Relaxed structures: In3PAs2

One point defect at a time was put into In3PAs2: P vacancy; P-on-In antisite (next to 4 As); As-on-In antisite (next to 3 As and 1 P). The perfect cell has 24 atoms. Its lattice was held, and the atoms relaxed.

A neutral P vacancy in In3PAs2 (P3m1), 24-atom cell, spin-polarized, relaxed in PBE (VASP):
{"group": "P3m1", "cell": {"a": 8.643, "c": 10.593}, "sites": [["As", "1b", "1/3", "2/3", 0.9944], ["As", "1c", "2/3", "1/3", 0.6677], ["As", "3d", 0.1574, 0.3148, 0.6573], ["As", "3d", 0.3294, 0.1647, 0.0111], ["In", "1a", 0, 0, 0.5167], ["In", "1b", "1/3", "2/3", 0.2508], ["In", "1c", "2/3", "1/3", 0.9238], ["In", "3d", 0.0059, 0.503, 0.5856], ["In", "3d", 0.1639, 0.3277, 0.9122], ["In", "3d", 0.3378, 0.1689, 0.2666], ["P", "3d", 0.0044, 0.5022, 0.3386]]}

A neutral P-on-In antisite (next to 4 As) in In3PAs2 (P3m1), 24-atom cell, relaxed in PBE (VASP):
{"group": "P3m1", "cell": {"a": 8.643, "c": 10.593}, "sites": [["As", "1a", 0, 0, 0.0073], ["As", "1b", "1/3", "2/3", 0.6853], ["As", "3d", 0.0152, 0.5076, 0.9954], ["As", "3d", 0.3366, 0.1683, 0.663], ["In", "1a", 0, 0, 0.2622], ["In", "1c", "2/3", "1/3", 0.5688], ["In", "3d", 0.0044, 0.5022, 0.2527], ["In", "3d", 0.167, 0.3339, 0.5819], ["In", "3d", 0.3311, 0.1656, 0.9151], ["P", "1b", "1/3", "2/3", 0.9194], ["P", "1c", "2/3", "1/3", 0.3235], ["P", "3d", 0.1682, 0.3364, 0.3364]]}

A neutral As-on-In antisite (next to 3 As and 1 P) in In3PAs2 (P3m1), 24-atom cell, relaxed in PBE (VASP):
{"group": "P3m1", "cell": {"a": 8.643, "c": 10.593}, "sites": [["As", "1a", 0, 0, 0.5785], ["As", "1b", "1/3", "2/3", 0.0002], ["As", "1c", "2/3", "1/3", 0.6661], ["As", "3d", 0.1658, 0.3315, 0.6613], ["As", "3d", 0.3319, 0.166, 0.005], ["In", "1b", "1/3", "2/3", 0.2535], ["In", "1c", "2/3", "1/3", 0.9195], ["In", "3d", 0.1659, 0.3318, 0.9155], ["In", "3d", 0.333, 0.1665, 0.2586], ["In", "3d", 0.5011, 0.0022, 0.5751], ["P", "1a", 0, 0, 0.3409], ["P", "3d", 0.0008, 0.5004, 0.3315]]}
